Ti6MoWSi8 (Cmmm)

Ti6MoWSi8 was derived from Ti3MoSi4 (Pmm2; itself made from TiSi by substitution) by replacing 50% of the Mo by W in an ordered pattern.

Structure relaxed by r2SCAN in the program VASP. Also run on that structure: LDA (VASP). Relaxed separately: PBEsol (GPAW) and the machine-learned potential MACE-MPA-0.

Computing times, on virtual CPUs of a shared Intel Xeon server
Method | k-points | One run
r2SCAN (VASP) | 6×6×5 | not given
r2SCAN (GPAW) | 6×6×5 | 6.3 min on 8 CPUs
PBEsol (GPAW) | 6×6×5 | 2.5 min on 6 CPUs
LDA (VASP) | 6×6×5 | not given
TM (VASP) | 6×6×5 | not given
MACE-MPA-0 | n/a | under 1 s on 1 CPU
One run is the wall time to compute the 16-atom cell from scratch, at fixed geometry with those k-points, plus any analysis of its bands, orbitals and charges, which differs between methods.

The density of states is a broadened average over interpolated bands, and can be 20% or more from the value at the Fermi level itself. The k-mesh alone can make changes of about 3% in the density of states, so its trend here is hardly resolved.

The crystal is orthorhombic (Cmmm). Its primitive cell in POSCAR format:
Ti6MoWSi8
1.0
-3.5183 -4.3731 0
3.5183 -4.3731 0
0 0 7.4975
Si Ti W Mo
8 6 1 1
Direct
0.7246 0.7246 0.2487
0.2246 0.2246 0.2487
0.7246 0.7246 0.7513
0.2246 0.2246 0.7513
0.7247 0.2245 0.7486
0.2245 0.7247 0.7486
0.7247 0.2245 0.2514
0.2245 0.7247 0.2514
0.9746 0.9746 0.5
0.4746 0.4746 0.5
0.4746 0.9746 0.5
0.9746 0.4746 0.5
0.4746 0.9746 0
0.9746 0.4746 0
0.9746 0.9746 0
0.4746 0.4746 0

Method | Formation energy (eV/atom) | Volume per atom (Å³) | Bulk modulus (GPa) | Density of states within 0.4 eV of E_F (states/eV per atom)
r2SCAN | −0.390 | 14.42 | n/a | 0.55
PBEsol | −0.479 | 14.21 | n/a | 0.60
MACE-MPA-0 | −0.415 | 14.53 | 170 | n/a
LDA | n/a | n/a | n/a | 0.63

It has no band gap in r2SCAN, and the states at the Fermi level are mainly Ti d.

At 0 K, MACE-MPA-0 finds it unstable, with imaginary vibration at the zone centre (down to 100i cm⁻¹).